Relaxed structures: CsK2

Biaxial strain was applied to CsK2 in the (0001) plane. Positive strain is tensile. The atoms and the rest of the lattice relaxed, so that the only stress is the imposed one.

CsK2 (P63/mmc), relaxed in LDA (GPAW):
{"group": "P6_3/mmc", "cell": {"a": 8.468, "c": 14.261}, "sites": [["Cs", "4f", "1/3", "2/3", 0.063], ["K", "2a", 0, 0, 0], ["K", "6h", 0.1694, 0.3389, 0.75]]}

CsK2 (P63/mmc), -1% biaxial strain in the (0001) plane, relaxed in LDA (GPAW):
{"group": "P6_3/mmc", "cell": {"a": 8.383, "c": 14.361}, "sites": [["Cs", "4f", "1/3", "2/3", 0.0629], ["K", "2a", 0, 0, 0], ["K", "6h", 0.1691, 0.3383, 0.75]]}

CsK2 (P63/mmc), -2% biaxial strain in the (0001) plane, relaxed in LDA (GPAW):
{"group": "P6_3/mmc", "cell": {"a": 8.299, "c": 14.461}, "sites": [["Cs", "4f", "1/3", "2/3", 0.0628], ["K", "2a", 0, 0, 0], ["K", "6h", 0.1689, 0.3378, 0.75]]}

CsK2 (P63/mmc), -3% biaxial strain in the (0001) plane, relaxed in LDA (GPAW):
{"group": "P6_3/mmc", "cell": {"a": 8.214, "c": 14.562}, "sites": [["Cs", "4f", "1/3", "2/3", 0.0628], ["K", "2a", 0, 0, 0], ["K", "6h", 0.1686, 0.3373, 0.75]]}

CsK2 (P63/mmc), -3% biaxial strain in the (0001) plane, other dimensions held, relaxed in LDA (GPAW):
{"group": "P6_3/mmc", "cell": {"a": 8.214, "c": 14.261}, "sites": [["Cs", "4f", "1/3", "2/3", 0.0628], ["K", "2a", 0, 0, 0], ["K", "6h", 0.1691, 0.3381, 0.75]]}
